Relaxed structures: Ge11Si5

The amount of Al in Ge11Si5 was varied, by putting it in place of one Ge atom (site 8 of 11) in cells of 48 and 16 atoms. In each cell the atoms and the lattice relaxed.

Ge11Si5 (R3m), relaxed in r2SCAN (our DFT code):
{"group": "R3m", "cell": {"a": 3.955, "c": 77.433}, "sites": [["Ge", "3a", 0, 0, 0.0316], ["Ge", "3a", 0, 0, 0.1564], ["Ge", "3a", 0, 0, 0.2496], ["Ge", "3a", 0, 0, 0.2812], ["Ge", "3a", 0, 0, 0.406], ["Ge", "3a", 0, 0, 0.531], ["Ge", "3a", 0, 0, 0.6254], ["Ge", "3a", 0, 0, 0.7502], ["Ge", "3a", 0, 0, 0.7819], ["Ge", "3a", 0, 0, 0.9054], ["Ge", "3a", 0, 0, 0.9998], ["Si", "3a", 0, 0, 0.1254], ["Si", "3a", 0, 0, 0.3751], ["Si", "3a", 0, 0, 0.4999], ["Si", "3a", 0, 0, 0.6564], ["Si", "3a", 0, 0, 0.8745]]}

Ge11Si5 (R3m), relaxed in PBEsol (our DFT code):
{"group": "R3m", "cell": {"a": 3.953, "c": 77.359}, "sites": [["Ge", "3a", 0, 0, 0.0317], ["Ge", "3a", 0, 0, 0.1564], ["Ge", "3a", 0, 0, 0.2496], ["Ge", "3a", 0, 0, 0.2812], ["Ge", "3a", 0, 0, 0.406], ["Ge", "3a", 0, 0, 0.5309], ["Ge", "3a", 0, 0, 0.6254], ["Ge", "3a", 0, 0, 0.7502], ["Ge", "3a", 0, 0, 0.782], ["Ge", "3a", 0, 0, 0.9054], ["Ge", "3a", 0, 0, 0.9998], ["Si", "3a", 0, 0, 0.1254], ["Si", "3a", 0, 0, 0.3751], ["Si", "3a", 0, 0, 0.4999], ["Si", "3a", 0, 0, 0.6564], ["Si", "3a", 0, 0, 0.8744]]}

Ge11Si5 (R3m), relaxed in AM05 (VASP):
{"group": "R3m", "cell": {"a": 3.971, "c": 77.717}, "sites": [["Ge", "3a", 0, 0, 0.0317], ["Ge", "3a", 0, 0, 0.1565], ["Ge", "3a", 0, 0, 0.2496], ["Ge", "3a", 0, 0, 0.2812], ["Ge", "3a", 0, 0, 0.406], ["Ge", "3a", 0, 0, 0.5309], ["Ge", "3a", 0, 0, 0.6255], ["Ge", "3a", 0, 0, 0.7503], ["Ge", "3a", 0, 0, 0.782], ["Ge", "3a", 0, 0, 0.9053], ["Ge", "3a", 0, 0, 0.9998], ["Si", "3a", 0, 0, 0.1254], ["Si", "3a", 0, 0, 0.3751], ["Si", "3a", 0, 0, 0.4999], ["Si", "3a", 0, 0, 0.6564], ["Si", "3a", 0, 0, 0.8744]]}

Ge11Si5 (R3m), relaxed in r2SCAN+rVV10 (our DFT code):
{"group": "R3m", "cell": {"a": 3.944, "c": 77.212}, "sites": [["Ge", "3a", 0, 0, 0.0316], ["Ge", "3a", 0, 0, 0.1564], ["Ge", "3a", 0, 0, 0.2496], ["Ge", "3a", 0, 0, 0.2812], ["Ge", "3a", 0, 0, 0.406], ["Ge", "3a", 0, 0, 0.531], ["Ge", "3a", 0, 0, 0.6254], ["Ge", "3a", 0, 0, 0.7502], ["Ge", "3a", 0, 0, 0.7819], ["Ge", "3a", 0, 0, 0.9054], ["Ge", "3a", 0, 0, 0.9998], ["Si", "3a", 0, 0, 0.1254], ["Si", "3a", 0, 0, 0.3751], ["Si", "3a", 0, 0, 0.4999], ["Si", "3a", 0, 0, 0.6564], ["Si", "3a", 0, 0, 0.8745]]}

Ge11Si5 (R3m), relaxed in HSE06 (our DFT code):
{"group": "R3m", "cell": {"a": 3.963, "c": 77.53}, "sites": [["Ge", "3a", 0, 0, 0.0317], ["Ge", "3a", 0, 0, 0.1565], ["Ge", "3a", 0, 0, 0.2496], ["Ge", "3a", 0, 0, 0.2812], ["Ge", "3a", 0, 0, 0.4061], ["Ge", "3a", 0, 0, 0.531], ["Ge", "3a", 0, 0, 0.6254], ["Ge", "3a", 0, 0, 0.7502], ["Ge", "3a", 0, 0, 0.782], ["Ge", "3a", 0, 0, 0.9054], ["Ge", "3a", 0, 0, 0.9998], ["Si", "3a", 0, 0, 0.1254], ["Si", "3a", 0, 0, 0.3751], ["Si", "3a", 0, 0, 0.4999], ["Si", "3a", 0, 0, 0.6564], ["Si", "3a", 0, 0, 0.8744]]}

Al substituting for Ge (site 8 of 11) in Ge11Si5 (R3m), 3.03% Al, relaxed in r2SCAN (our DFT code):
48
Lattice="5.9381 -3.4283 -0.0131 0.0001 6.8569 0.0066 -2.0222 1.1675 25.841" pbc="T T T"
Ge 5.934 -3.423 0.007
Ge 3.956 0.002 0.013
Ge 1.973 3.43 0.02
Si 1.977 -1.142 0.793
Si -0.002 2.287 0.805
Si 3.957 2.287 0.793
Ge 1.972 -1.138 3.194
Ge -0.009 2.291 3.205
Ge 3.951 2.29 3.194
Ge 1.975 1.146 4.038
Ge -0.004 4.575 4.045
Ge 3.953 4.573 4.038
Ge 1.967 1.15 6.488
Ge -0.01 4.579 6.494
Ge 3.947 4.576 6.488
Ge -0.009 0.005 7.333
Ge 3.951 0.004 7.318
Ge 1.97 3.433 7.333
Si -0.014 0.008 9.733
Si 3.945 0.008 9.714
Si 1.965 3.437 9.733
Ge 1.972 -1.133 10.509
Ge -0.015 2.294 10.518
Ge 3.947 2.287 10.509
Si 1.97 -1.129 12.915
Si -0.025 2.3 12.925
Si 3.942 2.287 12.915
Ge 1.954 1.157 13.712
Ge 0.001 4.588 13.717
Ge 3.945 4.562 13.711
Si 1.926 1.174 16.12
Si -0.007 4.6 16.123
Si 3.93 4.563 16.116
Al 3.936 0.013 16.886
Ge 1.956 3.443 16.875
Ge -0.024 6.87 16.881
Ge 3.916 0.025 19.349
Ge 1.941 3.452 19.346
Ge -0.039 6.878 19.353
Ge 1.951 -1.119 20.208
Ge -0.041 2.309 20.208
Ge 3.924 2.298 20.208
Si -0.039 2.308 22.609
Si 3.914 2.32 22.606
Si 1.927 5.736 22.613
Ge 3.917 -2.256 23.381
Ge 1.941 1.165 23.386
Ge -0.046 4.593 23.394

Al substituting for Ge (site 8 of 11) in Ge11Si5 (R3m), 3.03% Al, relaxed in PBEsol (our DFT code):
48
Lattice="5.9329 -3.4252 -0.0135 0.0008 6.8518 0.0069 -2.0214 1.1676 25.8165" pbc="T T T"
Ge 5.929 -3.42 0.006
Ge 3.953 0.002 0.011
Ge 1.972 3.427 0.019
Si 1.977 -1.141 0.789
Si -0.001 2.285 0.804
Si 3.955 2.285 0.789
Ge 1.97 -1.137 3.188
Ge -0.009 2.289 3.201
Ge 3.948 2.288 3.188
Ge 1.974 1.145 4.035
Ge -0.003 4.572 4.042
Ge 3.951 4.569 4.035
Ge 1.964 1.15 6.484
Ge -0.01 4.577 6.49
Ge 3.943 4.573 6.483
Ge -0.009 0.006 7.332
Ge 3.948 0.005 7.314
Ge 1.968 3.431 7.332
Si -0.016 0.01 9.73
Si 3.94 0.009 9.708
Si 1.962 3.435 9.73
Ge 1.97 -1.131 10.502
Ge -0.017 2.294 10.512
Ge 3.943 2.286 10.502
Si 1.968 -1.126 12.905
Si -0.027 2.3 12.916
Si 3.938 2.285 12.905
Ge 1.951 1.158 13.701
Ge 0.001 4.586 13.706
Ge 3.941 4.559 13.699
Si 1.924 1.174 16.106
Si -0.007 4.598 16.109
Si 3.927 4.56 16.102
Al 3.932 0.015 16.862
Ge 1.954 3.442 16.855
Ge -0.025 6.866 16.862
Ge 3.913 0.026 19.323
Ge 1.94 3.45 19.324
Ge -0.039 6.874 19.331
Ge 1.95 -1.117 20.187
Ge -0.041 2.308 20.188
Ge 3.921 2.297 20.187
Si -0.039 2.307 22.586
Si 3.911 2.32 22.583
Si 1.926 5.732 22.59
Ge 3.913 -2.253 23.356
Ge 1.94 1.165 23.361
Ge -0.046 4.59 23.37

Al substituting for Ge (site 8 of 11) in Ge11Si5 (R3m), 3.03% Al, relaxed in r2SCAN+rVV10 (our DFT code):
48
Lattice="5.9201 -3.418 -0.0071 0.0009 6.8376 0.0036 -1.9966 1.1527 25.7716" pbc="T T T"
Ge 5.917 -3.414 0.012
Ge 3.946 0.001 0.015
Ge 1.969 3.419 0.019
Si 1.973 -1.139 0.792
Si -0.001 2.28 0.802
Si 3.947 2.28 0.792
Ge 1.969 -1.136 3.187
Ge -0.005 2.282 3.196
Ge 3.943 2.282 3.187
Ge 1.972 1.141 4.029
Ge -0.001 4.561 4.033
Ge 3.945 4.559 4.029
Ge 1.966 1.144 6.47
Ge -0.005 4.564 6.474
Ge 3.94 4.561 6.47
Ge -0.004 0.003 7.313
Ge 3.943 0.003 7.3
Ge 1.969 3.421 7.313
Si -0.008 0.005 9.707
Si 3.939 0.005 9.691
Si 1.966 3.424 9.707
Ge 1.972 -1.133 10.484
Ge -0.01 2.285 10.489
Ge 3.941 2.278 10.484
Si 1.972 -1.13 12.884
Si -0.017 2.289 12.89
Si 3.939 2.276 12.884
Ge 1.954 1.151 13.677
Ge 3.94 4.546 13.676
Ge 0.008 4.571 13.68
Si 1.934 1.163 16.078
Si 3.932 4.542 16.076
Si 0.007 4.581 16.08
Ge -0.013 0.007 16.833
Al 3.935 0.007 16.846
Ge 1.962 3.427 16.833
Ge 3.923 0.014 19.303
Ge 1.953 3.432 19.297
Ge -0.021 6.849 19.3
Ge 1.961 -1.125 20.157
Ge -0.024 2.294 20.157
Ge 3.928 2.283 20.157
Si 3.923 2.303 22.549
Si -0.018 2.29 22.551
Si 1.942 5.708 22.553
Ge 3.924 -2.26 23.324
Ge 1.955 1.151 23.326
Ge -0.027 4.569 23.332

Al substituting for Ge (site 8 of 11) in Ge11Si5 (R3m), 3.03% Al, relaxed in HSE06 (our DFT code):
48
Lattice="5.9445 -3.4321 0.0004 0.001 6.8659 -0.0002 -1.9802 1.1433 25.9074" pbc="T T T"
Ge -0.001 0.003 0.017
Ge 3.965 0 0.016
Ge 1.979 3.433 0.017
Si 1.981 -1.144 0.799
Si 0 2.289 0.805
Si 3.963 2.289 0.799
Ge 1.981 -1.143 3.203
Ge -0.001 2.289 3.207
Ge 3.963 2.289 3.203
Ge 1.982 1.144 4.055
Ge 0.002 4.578 4.055
Ge 3.964 4.577 4.055
Ge 1.981 1.145 6.508
Ge 0.002 4.578 6.507
Ge 3.964 4.576 6.508
Ge 0.001 0 7.359
Ge 3.965 0 7.351
Ge 1.983 3.432 7.359
Si 0.001 -0.001 9.763
Si 3.965 0 9.751
Si 1.983 3.432 9.763
Ge 1.987 -1.142 10.547
Ge -0.002 2.29 10.547
Ge 3.965 2.283 10.547
Si 1.991 -1.14 12.955
Si -0.006 2.292 12.955
Si 3.965 2.279 12.955
Ge 1.97 1.152 13.749
Ge 0.016 4.584 13.749
Ge 3.966 4.561 13.749
Si 1.962 1.156 16.156
Si 0.022 4.589 16.156
Si 3.964 4.554 16.156
Ge 0.002 -0.001 16.921
Al 3.965 -0.001 16.94
Ge 1.984 3.432 16.921
Ge 0 0 19.397
Ge 3.964 0 19.406
Ge 1.982 3.433 19.397
Ge 1.989 -1.141 20.269
Ge -0.006 2.292 20.269
Ge 3.964 2.281 20.269
Si 0.007 2.285 22.671
Si 3.964 2.298 22.671
Si 1.975 5.718 22.671
Ge 3.963 -2.283 23.455
Ge 1.986 1.142 23.454
Ge -0.003 4.575 23.455

Al substituting for Ge (site 8 of 11) in Ge11Si5 (R3m), 9.09% Al, relaxed in r2SCAN (our DFT code):
16
Lattice="-1.9773 3.4248 0 3.9541 -0.0003 -0.0006 -1.9733 -1.1393 -26.0814" pbc="T T T"
Ge 0.003 2.285 -26.031
Si -1.974 1.144 -25.247
Ge -1.974 1.144 -22.847
Ge 0.003 0.002 -21.998
Ge 0.003 0.002 -19.55
Ge 0.003 2.285 -18.701
Si 0.003 2.285 -16.303
Ge -1.974 1.143 -15.513
Si -1.974 1.144 -13.109
Ge 0.004 0.002 -12.303
Si 0 0 -9.924
Al -0.001 2.283 -8.983
Ge 0 2.283 -6.492
Ge 1.977 1.141 -5.598
Si 1.977 1.141 -3.201
Ge 0 0 -2.417

Al substituting for Ge (site 8 of 11) in Ge11Si5 (R3m), 9.09% Al, relaxed in PBEsol (our DFT code):
16
Lattice="-1.9748 3.4204 0 3.9498 0.0001 0.0006 -1.9791 -1.1426 -26.0679" pbc="T T T"
Ge -0.003 2.278 -26.022
Si -1.979 1.138 -25.238
Ge -1.978 1.138 -22.84
Ge -0.004 -0.002 -21.984
Ge -0.003 -0.002 -19.539
Ge -0.003 2.278 -18.682
Si -0.003 2.279 -16.287
Ge -1.978 1.138 -15.497
Si -1.978 1.138 -13.096
Ge -0.003 -0.002 -12.291
Si -0.002 -0.001 -9.913
Al -0.002 2.279 -8.985
Ge 0.001 2.281 -6.496
Ge 1.975 1.14 -5.597
Si 1.975 1.14 -3.203
Ge 0 0 -2.42

Al substituting for Ge (site 8 of 11) in Ge11Si5 (R3m), 9.09% Al, relaxed in AM05 (VASP):
16
Lattice="-1.9834 3.4353 0 3.9664 -0.0002 0.0008 -1.9883 -1.1479 -26.172" pbc="T T T"
Ge -0.005 2.287 -26.129
Si -1.988 1.142 -25.341
Ge -1.988 1.143 -22.934
Ge -0.005 -0.003 -22.071
Ge -0.003 -0.002 -19.613
Ge -0.004 2.288 -18.75
Si -0.003 2.288 -16.345
Ge -1.987 1.143 -15.552
Si -1.987 1.143 -13.141
Ge -0.004 -0.002 -12.333
Si -0.001 -0.001 -9.946
Al -0.002 2.289 -9.03
Ge 0 2.29 -6.532
Ge 1.983 1.145 -5.626
Si 1.983 1.145 -3.221
Ge 0 0 -2.436

Al substituting for Ge (site 8 of 11) in Ge11Si5 (R3m), 9.09% Al, relaxed in r2SCAN+rVV10 (our DFT code):
16
Lattice="-1.972 3.4156 0 3.9428 -0.0007 -0.0018 -1.9592 -1.1312 -26.0098" pbc="T T T"
Ge 0.011 2.283 -25.96
Si -1.961 1.145 -25.178
Ge -1.961 1.145 -22.783
Ge 0.011 0.006 -21.938
Ge 0.01 0.006 -19.498
Ge 0.01 2.283 -18.654
Si 0.01 2.283 -16.262
Ge -1.961 1.145 -15.474
Si -1.961 1.145 -13.075
Ge 0.011 0.006 -12.272
Si 0.002 0.001 -9.898
Al 0 2.277 -8.957
Ge -0.002 2.276 -6.472
Ge 1.97 1.137 -5.581
Si 1.971 1.138 -3.19
Ge -0.001 0 -2.408
